Tetragonal In2GaPBi2 from first principles

In2GaPBi2 was built from In2GaPSb2 (I-4m2; itself made from InSb by substitution) by replacing Sb by Bi.

We optimised the atoms and lattice with plane-wave r2SCAN in VASP, keeping the symmetry. For comparison we relaxed it with PBEsol (VASP) and the machine-learned potential MACE-MPA-0.

Computing times, on virtual CPUs of a shared Intel Xeon server
Method | k-points | One run
r2SCAN (VASP) | 8×8×8 | 4.1 min on 2 CPUs
PBEsol (VASP) | 8×8×8 | 2.8 min on 1 CPU
revTPSS (VASP) | 8×8×8 | 22 min on 2 CPUs
HSE06 (VASP) | 5×5×5 | 13 min on 16 CPUs
MACE-MPA-0 | n/a | under 1 s on 1 CPU
One run is the wall time to compute the 6-atom cell from scratch, at fixed geometry with those k-points, plus any analysis of its bands, orbitals and charges, which differs between methods.

The formation energy's elemental references include orthorhombic P. The density of states is a broadened average over interpolated bands, and can be 20% or more from the value at the Fermi level itself.

The crystal is tetragonal (I-4m2). Its primitive cell in JSON:
{"lattice_angstrom": [[0.0, -4.465, 0.0], [-4.465, 0.0, 0.0], [2.2325, -2.2325, -9.5595]], "species": ["P", "Ga", "In", "In", "Bi", "Bi"], "fractional": [[0.75, 0.75, 0.5], [0.5, 0.5, 0.0], [0.8226, 0.1774, 0.3548], [0.1774, 0.8226, 0.6452], [0.0826, 0.4174, 0.8347], [0.4174, 0.0826, 0.1653]]}

At 0 K, PBEsol finds no imaginary vibration at the zone centre.

Property | Method and value
Formation energy (eV/atom) | r2SCAN gives −0.101, PBEsol gives 0.020, MACE-MPA-0 gives −0.031
Volume per atom (Å³) | r2SCAN gives 31.76, PBEsol gives 31.35, MACE-MPA-0 gives 32.67
Bulk modulus (GPa) | r2SCAN gives 47, PBEsol gives 45, MACE-MPA-0 gives 44
Density of states at E_F (states/eV per atom) | r2SCAN gives 0.04, PBEsol gives 0.09
Shear modulus (GPa) | r2SCAN gives 23, PBEsol gives 19, MACE-MPA-0 gives 15

It has no band gap in r2SCAN.